Relaxed structures: Ti2PtPdGa2

In Ti2PtPdGa2, every Ti atom was replaced by Sc, V or Zr. Each began in the structure of Ti2PtPdGa2, and the atoms and the lattice relaxed within its symmetry.

Ti2PtPdGa2 (P-6m2), relaxed in OFR2 (VASP):
{"group": "P-6m2", "cell": {"a": 4.362, "c": 5.436}, "sites": [["Ga", "1b", 0, 0, 0.5], ["Ga", "1c", "1/3", "2/3", 0], ["Pd", "1a", 0, 0, 0], ["Pt", "1d", "1/3", "2/3", 0.5], ["Ti", "2i", "2/3", "1/3", 0.2508]]}

Sc2PtPdGa2 (P-6m2), unstable to distortion according to a learned potential, relaxed in PBEsol (our DFT code):
{"group": "P-6m2", "cell": {"a": 4.373, "c": 6.037}, "sites": [["Ga", "1b", 0, 0, 0.5], ["Ga", "1c", "1/3", "2/3", 0], ["Pd", "1a", 0, 0, 0], ["Pt", "1d", "1/3", "2/3", 0.5], ["Sc", "2i", "2/3", "1/3", 0.2518]]}

Sc2PtPdGa2 (P-6m2), unstable to distortion according to a learned potential, relaxed in OFR2 (VASP):
{"group": "P-6m2", "cell": {"a": 4.365, "c": 6.101}, "sites": [["Ga", "1b", 0, 0, 0.5], ["Ga", "1c", "1/3", "2/3", 0], ["Pd", "1a", 0, 0, 0], ["Pt", "1d", "1/3", "2/3", 0.5], ["Sc", "2i", "2/3", "1/3", 0.2515]]}

V2PtPdGa2 (P-6m2), not the ground state, relaxed in PBEsol (our DFT code) (doubtful):
{"group": "P-6m2", "cell": {"a": 4.338, "c": 5.169}, "sites": [["Ga", "1b", 0, 0, 0.5], ["Ga", "1c", "1/3", "2/3", 0], ["Pd", "1a", 0, 0, 0], ["Pt", "1d", "1/3", "2/3", 0.5], ["V", "2i", "2/3", "1/3", 0.2306]]}

V2PtPdGa2 (P-6m2), not the ground state, relaxed in OFR2 (VASP) (doubtful):
{"group": "P-6m2", "cell": {"a": 4.326, "c": 5.211}, "sites": [["Ga", "1b", 0, 0, 0.5], ["Ga", "1c", "1/3", "2/3", 0], ["Pd", "1a", 0, 0, 0], ["Pt", "1d", "1/3", "2/3", 0.5], ["V", "2i", "2/3", "1/3", 0.2327]]}

Zr2PtPdGa2 (P-6m2), relaxed in PBEsol (our DFT code):
{"group": "P-6m2", "cell": {"a": 4.466, "c": 5.782}, "sites": [["Ga", "1b", 0, 0, 0.5], ["Ga", "1c", "1/3", "2/3", 0], ["Pd", "1a", 0, 0, 0], ["Pt", "1d", "1/3", "2/3", 0.5], ["Zr", "2i", "2/3", "1/3", 0.251]]}

Zr2PtPdGa2 (P-6m2), relaxed in OFR2 (VASP):
{"group": "P-6m2", "cell": {"a": 4.462, "c": 5.824}, "sites": [["Ga", "1b", 0, 0, 0.5], ["Ga", "1c", "1/3", "2/3", 0], ["Pd", "1a", 0, 0, 0], ["Pt", "1d", "1/3", "2/3", 0.5], ["Zr", "2i", "2/3", "1/3", 0.2509]]}

Sc2PtPdGa2 (P-6m2), held on the lattice of Ti2PtPdGa2, relaxed in r2SCAN (our DFT code):
{"group": "P-6m2", "cell": {"a": 4.382, "c": 5.471}, "sites": [["Ga", "1b", 0, 0, 0.5], ["Ga", "1c", "1/3", "2/3", 0], ["Pd", "1a", 0, 0, 0], ["Pt", "1d", "1/3", "2/3", 0.5], ["Sc", "2i", "2/3", "1/3", 0.2524]]}

Sc2PtPdGa2 (P-6m2), held on the lattice of Ti2PtPdGa2, relaxed in PBEsol (our DFT code):
{"group": "P-6m2", "cell": {"a": 4.368, "c": 5.397}, "sites": [["Ga", "1b", 0, 0, 0.5], ["Ga", "1c", "1/3", "2/3", 0], ["Pd", "1a", 0, 0, 0], ["Pt", "1d", "1/3", "2/3", 0.5], ["Sc", "2i", "2/3", "1/3", 0.2529]]}

Sc2PtPdGa2 (P-6m2), held on the lattice of Ti2PtPdGa2, relaxed in OFR2 (VASP):
{"group": "P-6m2", "cell": {"a": 4.362, "c": 5.435}, "sites": [["Ga", "1b", 0, 0, 0.5], ["Ga", "1c", "1/3", "2/3", 0], ["Pd", "1a", 0, 0, 0], ["Pt", "1d", "1/3", "2/3", 0.5], ["Sc", "2i", "2/3", "1/3", 0.2522]]}
